Ru2Co4InAl (R-3m)

Ru2Co4InAl was derived from Fe2Co4InAl (R-3m; itself made from Co2FeAl by substitution) by replacing Fe by Ru.

How was it computed?
VASP relaxed the cell in PBE, with PBE PAW potentials (Al, Co, Ru_pv, In_d), a 500 eV cutoff, Gaussian smearing of 0.1 eV. That geometry also served for SCAN (VASP) and all-electron LDA (FLEUR). A copy was also relaxed with the machine-learned potential MACE-MPA-0.

Computing times, on virtual CPUs of a shared server
Method | k-points | One run
PBE (VASP) | 11×11×11 | not given
LDA (FLEUR) | 11×11×11 | 11 min on 8 CPUs
SCAN (VASP) | 11×11×11 | not given
MACE-MPA-0 | n/a | under 1 s on 1 CPU
One run is the wall time to compute the 8-atom cell from scratch, at fixed geometry with those k-points, plus any analysis of its bands, orbitals and charges, which differs between methods.

The density of states is a broadened average over interpolated bands, and can be 20% or more from the value at the Fermi level itself. The spins were started parallel, and another order may lie lower.

Where are the atoms?
The crystal is trigonal (R-3m). Its primitive cell in extended XYZ format, in Å:
8
Lattice="-2.1054 3.6466 0 2.1054 3.6466 0 -2.1054 -1.2155 -6.9314" pbc="T T T"
Al -2.105 1.216 -3.466
Ru 0 2.431 -1.779
Ru -2.105 3.647 -5.153
Co 0 4.862 -0.983
Co -2.105 3.647 -2.673
Co 0 2.431 -4.258
Co -2.105 1.216 -5.949
In 0 0 0

What does the calculation predict?
Property | Method and value
Formation energy (eV/atom) | PBE gives 0.039, MACE-MPA-0 gives 0.064
Spin moment per atom (μB) | PBE gives 1.08, SCAN gives 1.21, LDA gives 0.96
Volume per atom (Å³) | PBE gives 13.30, MACE-MPA-0 gives 13.19
Density of states at E_F (states/eV per atom) | PBE gives 0.68, SCAN gives 0.36, LDA gives 1.05

It has no band gap in PBE, and the states at the Fermi level are mainly Co d and Ru d. In Quantum ESPRESSO, PBE gives a density of states at E_F of 0.62 states/eV per atom.

What is known of its stability?
At 0 K, MACE-MPA-0 finds almost no stiffness against one strain. In PBE it is unstable against its elements.